Relaxed structures: B3AlP2Sb2

Shear strain was applied to B3AlP2Sb2 between [100] and [010]. The strain is the decrease of the right angle between them, in hundredths of a radian. Indices refer to the conventional cell of the ordered crystal (Amm2). Only the atoms relaxed in the strained cells.

B3AlP2Sb2 (Amm2), relaxed in r2SCAN (VASP):
{"group": "Amm2", "cell": {"a": 3.487, "b": 7.385, "c": 10.504}, "sites": [["Al", "2b", 0.5, 0, 0.4725], ["B", "2b", 0.5, 0, 0.9821], ["B", "4d", 0, 0.2447, 0.7669], ["P", "4e", 0.5, 0.2249, 0.8696], ["Sb", "2a", 0, 0, 0.1275], ["Sb", "2a", 0, 0, 0.645]]}

B3AlP2Sb2 (Amm2), +1.8% shear strain between [100] and [010], relaxed in r2SCAN (VASP):
{"group": "C2", "cell": {"a": 7.385, "b": 10.503, "c": 3.486, "beta": 91.03}, "sites": [["Al", "2b", 0, 0.5275, 0.5], ["B", "2b", 0, 0.0179, 0.5], ["B", "4c", 0.2448, 0.2332, 0.0022], ["P", "4c", 0.2249, 0.1304, 0.5027], ["Sb", "2a", 0, 0.3549, 0], ["Sb", "2a", 0, 0.8725, 0]]}

B3AlP2Sb2 (Amm2), +1.8% shear strain between [100] and [010], relaxed in PBE (VASP):
{"group": "C2", "cell": {"a": 7.434, "b": 10.538, "c": 3.488, "beta": 91.03}, "sites": [["Al", "2b", 0, 0.5295, 0.5], ["B", "2b", 0, 0.018, 0.5], ["B", "4c", 0.2444, 0.2326, 0.0023], ["P", "4c", 0.2234, 0.1304, 0.5029], ["Sb", "2a", 0, 0.3547, 0], ["Sb", "2a", 0, 0.8717, 0]]}

B3AlP2Sb2 (Amm2), +3.6% shear strain between [100] and [010], relaxed in r2SCAN (VASP):
{"group": "C2", "cell": {"a": 7.386, "b": 10.503, "c": 3.487, "beta": 92.06}, "sites": [["Al", "2b", 0, 0.5274, 0.5], ["B", "2b", 0, 0.0179, 0.5], ["B", "4c", 0.2449, 0.2332, 0.0044], ["P", "4c", 0.225, 0.1303, 0.5056], ["Sb", "2a", 0, 0.3549, 0], ["Sb", "2a", 0, 0.8726, 0]]}

B3AlP2Sb2 (Amm2), +3.6% shear strain between [100] and [010], relaxed in PBE (VASP):
{"group": "C2", "cell": {"a": 7.435, "b": 10.538, "c": 3.488, "beta": 92.06}, "sites": [["Al", "2b", 0, 0.5295, 0.5], ["B", "2b", 0, 0.018, 0.5], ["B", "4c", 0.2445, 0.2327, 0.0047], ["P", "4c", 0.2234, 0.1304, 0.5058], ["Sb", "2a", 0, 0.3546, 0], ["Sb", "2a", 0, 0.8718, 0]]}

B3AlP2Sb2 (Amm2), +5.4% shear strain between [100] and [010], relaxed in r2SCAN (VASP):
{"group": "C2", "cell": {"a": 7.388, "b": 10.503, "c": 3.488, "beta": 93.09}, "sites": [["Al", "2b", 0, 0.5274, 0.5], ["B", "2b", 0, 0.0179, 0.5], ["B", "4c", 0.2451, 0.2332, 0.0066], ["P", "4c", 0.2251, 0.1303, 0.5085], ["Sb", "2a", 0, 0.3549, 0], ["Sb", "2a", 0, 0.8728, 0]]}

B3AlP2Sb2 (Amm2), +5.4% shear strain between [100] and [010], relaxed in PBE (VASP):
{"group": "C2", "cell": {"a": 7.437, "b": 10.538, "c": 3.489, "beta": 93.09}, "sites": [["Al", "2b", 0, 0.5295, 0.5], ["B", "2b", 0, 0.0179, 0.5], ["B", "4c", 0.2447, 0.2327, 0.0071], ["P", "4c", 0.2235, 0.1304, 0.5088], ["Sb", "2a", 0, 0.3546, 0], ["Sb", "2a", 0, 0.8719, 0]]}
